Relaxed structures: La2O3

Biaxial strain was applied to La2O3 in the (111) plane. Positive strain is tensile. The atoms and the rest of the lattice relaxed, so that the only stress is the imposed one.

La2O3 (Ia-3), +0.8% biaxial strain in the (111) plane, relaxed in r2SCAN:
{"group": "R-3", "cell": {"a": 16.222, "c": 9.781}, "sites": [["La", "3b", 0, 0, 0.5], ["La", "9d", 0, 0.5, 0.5], ["La", "18f", 0.0102, 0.2404, 0.5179], ["La", "18f", 0.073, 0.8966, 0.1473], ["O", "18f", 0.0009, 0.2689, 0.758], ["O", "18f", 0.005, 0.5211, 0.2522], ["O", "18f", 0.0681, 0.9043, 0.8932], ["O", "18f", 0.0743, 0.1571, 0.3903]]}

La2O3 (Ia-3), +0.8% biaxial strain in the (111) plane, relaxed in PBEsol:
{"group": "R-3", "cell": {"a": 16.081, "c": 9.697}, "sites": [["La", "3b", 0, 0, 0.5], ["La", "9d", 0, 0.5, 0.5], ["La", "18f", 0.0102, 0.2404, 0.5178], ["La", "18f", 0.0729, 0.8966, 0.1473], ["O", "18f", 0.001, 0.2684, 0.7581], ["O", "18f", 0.005, 0.5205, 0.2521], ["O", "18f", 0.0684, 0.9044, 0.8939], ["O", "18f", 0.0747, 0.1573, 0.3911]]}

La2O3 (Ia-3), +0.8% biaxial strain in the (111) plane, relaxed in r2SCAN+D3(BJ):
{"group": "R-3", "cell": {"a": 16.177, "c": 9.753}, "sites": [["La", "3b", 0, 0, 0.5], ["La", "9d", 0, 0.5, 0.5], ["La", "18f", 0.0101, 0.2405, 0.5176], ["La", "18f", 0.0731, 0.8968, 0.1475], ["O", "18f", 0.001, 0.2691, 0.7578], ["O", "18f", 0.0048, 0.5211, 0.2521], ["O", "18f", 0.068, 0.9043, 0.8929], ["O", "18f", 0.0741, 0.1571, 0.3903]]}

La2O3 (Ia-3), +1.6% biaxial strain in the (111) plane, relaxed in r2SCAN:
{"group": "R-3", "cell": {"a": 16.35, "c": 9.708}, "sites": [["La", "3b", 0, 0, 0.5], ["La", "9d", 0, 0.5, 0.5], ["La", "18f", 0.0106, 0.2404, 0.5165], ["La", "18f", 0.0723, 0.8959, 0.1472], ["O", "18f", 0.0013, 0.2689, 0.7578], ["O", "18f", 0.0048, 0.5209, 0.2509], ["O", "18f", 0.0677, 0.9037, 0.8924], ["O", "18f", 0.0752, 0.1569, 0.3912]]}

La2O3 (Ia-3), +1.6% biaxial strain in the (111) plane, relaxed in PBEsol:
{"group": "R-3", "cell": {"a": 16.209, "c": 9.624}, "sites": [["La", "3b", 0, 0, 0.5], ["La", "9d", 0, 0.5, 0.5], ["La", "18f", 0.0107, 0.2404, 0.5165], ["La", "18f", 0.0722, 0.8958, 0.1472], ["O", "18f", 0.0013, 0.2684, 0.7579], ["O", "18f", 0.0048, 0.5203, 0.2508], ["O", "18f", 0.068, 0.9039, 0.893], ["O", "18f", 0.0757, 0.1571, 0.392]]}

La2O3 (Ia-3), +1.6% biaxial strain in the (111) plane, relaxed in r2SCAN+D3(BJ):
{"group": "R-3", "cell": {"a": 16.305, "c": 9.679}, "sites": [["La", "3b", 0, 0, 0.5], ["La", "9d", 0, 0.5, 0.5], ["La", "18f", 0.0106, 0.2405, 0.5162], ["La", "18f", 0.0724, 0.8961, 0.1474], ["O", "18f", 0.0014, 0.2691, 0.7576], ["O", "18f", 0.0046, 0.5209, 0.2507], ["O", "18f", 0.0676, 0.9038, 0.892], ["O", "18f", 0.0751, 0.157, 0.3912]]}

La2O3 (Ia-3), +2.4% biaxial strain in the (111) plane, relaxed in r2SCAN:
{"group": "R-3", "cell": {"a": 16.479, "c": 9.636}, "sites": [["La", "3b", 0, 0, 0.5], ["La", "9d", 0, 0.5, 0.5], ["La", "18f", 0.011, 0.2403, 0.5152], ["La", "18f", 0.0716, 0.8951, 0.147], ["O", "18f", 0.0016, 0.2688, 0.7575], ["O", "18f", 0.0046, 0.5207, 0.2496], ["O", "18f", 0.0673, 0.9032, 0.8916], ["O", "18f", 0.0761, 0.1568, 0.3921]]}

La2O3 (Ia-3), +2.4% biaxial strain in the (111) plane, relaxed in PBEsol:
{"group": "R-3", "cell": {"a": 16.336, "c": 9.554}, "sites": [["La", "3b", 0, 0, 0.5], ["La", "9d", 0, 0.5, 0.5], ["La", "18f", 0.0112, 0.2403, 0.5152], ["La", "18f", 0.0715, 0.895, 0.1471], ["O", "18f", 0.0017, 0.2683, 0.7576], ["O", "18f", 0.0047, 0.5201, 0.2495], ["O", "18f", 0.0677, 0.9033, 0.8922], ["O", "18f", 0.0766, 0.157, 0.393]]}

La2O3 (Ia-3), +2.4% biaxial strain in the (111) plane, relaxed in r2SCAN+D3(BJ):
{"group": "R-3", "cell": {"a": 16.433, "c": 9.606}, "sites": [["La", "3b", 0, 0, 0.5], ["La", "9d", 0, 0.5, 0.5], ["La", "18f", 0.011, 0.2405, 0.5148], ["La", "18f", 0.0717, 0.8953, 0.1473], ["O", "18f", 0.0017, 0.269, 0.7573], ["O", "18f", 0.0044, 0.5207, 0.2494], ["O", "18f", 0.0672, 0.9032, 0.8911], ["O", "18f", 0.0761, 0.1568, 0.3922]]}

La2O3 (Ia-3), +2.4% biaxial strain in the (111) plane, other dimensions held, relaxed in r2SCAN:
{"group": "R-3", "cell": {"a": 16.479, "c": 9.855}, "sites": [["La", "3b", 0, 0, 0.5], ["La", "9d", 0, 0.5, 0.5], ["La", "18f", 0.0108, 0.2398, 0.5185], ["La", "18f", 0.0723, 0.8953, 0.1463], ["O", "18f", 0.0008, 0.2681, 0.7587], ["O", "18f", 0.0059, 0.5208, 0.252], ["O", "18f", 0.0681, 0.9036, 0.8945], ["O", "18f", 0.0754, 0.1569, 0.3908]]}

La2O3 (Ia-3), +2.4% biaxial strain in the (111) plane, other dimensions held, relaxed in PBEsol:
{"group": "R-3", "cell": {"a": 16.336, "c": 9.769}, "sites": [["La", "3b", 0, 0, 0.5], ["La", "9d", 0, 0.5, 0.5], ["La", "18f", 0.0109, 0.2398, 0.5185], ["La", "18f", 0.0722, 0.8952, 0.1462], ["O", "18f", 0.0009, 0.2676, 0.7588], ["O", "18f", 0.0059, 0.5203, 0.252], ["O", "18f", 0.0684, 0.9038, 0.8951], ["O", "18f", 0.0758, 0.157, 0.3916]]}

La2O3 (Ia-3), +2.4% biaxial strain in the (111) plane, other dimensions held, relaxed in r2SCAN+D3(BJ):
{"group": "R-3", "cell": {"a": 16.433, "c": 9.827}, "sites": [["La", "3b", 0, 0, 0.5], ["La", "9d", 0, 0.5, 0.5], ["La", "18f", 0.0107, 0.24, 0.5181], ["La", "18f", 0.0724, 0.8956, 0.1465], ["O", "18f", 0.0009, 0.2683, 0.7585], ["O", "18f", 0.0056, 0.5209, 0.2519], ["O", "18f", 0.068, 0.9037, 0.894], ["O", "18f", 0.0752, 0.1569, 0.3908]]}
